Relaxed structures: La3InGe

In La3InGe, one In atom in 6 was replaced by Si or Zn. All runs used one cell of 30 atoms, in which the atoms and the lattice relaxed.

Si substituting for In in La3InGe (Fmmm), 1 in 6, relaxed in r2SCAN:
{"group": "Fmm2", "cell": {"a": 9.616, "b": 16.612, "c": 22.201}, "sites": [["Ge", "8b", 0.25, 0.25, 0.0836], ["Ge", "8b", 0.25, 0.25, 0.2491], ["Ge", "8b", 0.25, 0.25, 0.4184], ["In", "4a", 0, 0, 0.2693], ["In", "4a", 0, 0, 0.3987], ["In", "4a", 0, 0, 0.6012], ["In", "4a", 0, 0, 0.7309], ["In", "4a", 0, 0, 0.9383], ["La", "8c", 0, 0.1906, 0.0032], ["La", "8c", 0, 0.1927, 0.6684], ["La", "8c", 0, 0.1937, 0.335], ["La", "16e", 0.1927, 0.0968, 0.1632], ["La", "16e", 0.1991, 0.0998, 0.8327], ["La", "16e", 0.2024, 0.098, 0.4998], ["Si", "4a", 0, 0, 0.0631]]}

Si substituting for In in La3InGe (Fmmm), 1 in 6, relaxed in PBEsol:
{"group": "Fmm2", "cell": {"a": 9.459, "b": 16.456, "c": 21.708}, "sites": [["Ge", "8b", 0.25, 0.25, 0.0812], ["Ge", "8b", 0.25, 0.25, 0.2516], ["Ge", "8b", 0.25, 0.25, 0.4164], ["In", "4a", 0, 0, 0.0624], ["In", "4a", 0, 0, 0.2684], ["In", "4a", 0, 0, 0.3988], ["In", "4a", 0, 0, 0.6005], ["In", "4a", 0, 0, 0.7306], ["La", "8c", 0, 0.1894, 0.9975], ["La", "8c", 0, 0.1914, 0.3326], ["La", "8c", 0, 0.1931, 0.6656], ["La", "16e", 0.1923, 0.0963, 0.8368], ["La", "16e", 0.1997, 0.0997, 0.1669], ["La", "16e", 0.2037, 0.0973, 0.4995], ["Si", "4a", 0, 0, 0.9369]]}

Zn substituting for In in La3InGe (Fmmm), 1 in 6, relaxed in r2SCAN:
{"group": "Fmm2", "cell": {"a": 9.624, "b": 16.708, "c": 22.15}, "sites": [["Ge", "8b", 0.25, 0.25, 0.0832], ["Ge", "8b", 0.25, 0.25, 0.2506], ["Ge", "8b", 0.25, 0.25, 0.4161], ["In", "4a", 0, 0, 0.0606], ["In", "4a", 0, 0, 0.2689], ["In", "4a", 0, 0, 0.3984], ["In", "4a", 0, 0, 0.6013], ["In", "4a", 0, 0, 0.731], ["La", "8c", 0, 0.1925, 0.9986], ["La", "8c", 0, 0.1927, 0.3313], ["La", "8c", 0, 0.193, 0.6655], ["La", "16e", 0.1947, 0.0967, 0.8361], ["La", "16e", 0.1991, 0.0989, 0.1673], ["La", "16e", 0.2005, 0.0989, 0.4998], ["Zn", "4a", 0, 0, 0.9363]]}

Zn substituting for In in La3InGe (Fmmm), 1 in 6, relaxed in PBEsol:
{"group": "Fmm2", "cell": {"a": 9.46, "b": 16.517, "c": 21.706}, "sites": [["Ge", "8b", 0.25, 0.25, 0.083], ["Ge", "8b", 0.25, 0.25, 0.2509], ["Ge", "8b", 0.25, 0.25, 0.4159], ["In", "4a", 0, 0, 0.0609], ["In", "4a", 0, 0, 0.2686], ["In", "4a", 0, 0, 0.3988], ["In", "4a", 0, 0, 0.6007], ["In", "4a", 0, 0, 0.731], ["La", "8c", 0, 0.1915, 0.999], ["La", "8c", 0, 0.1916, 0.3321], ["La", "8c", 0, 0.1923, 0.6661], ["La", "16e", 0.1951, 0.0963, 0.8358], ["La", "16e", 0.1996, 0.0986, 0.1671], ["La", "16e", 0.2013, 0.0987, 0.4997], ["Zn", "4a", 0, 0, 0.9358]]}
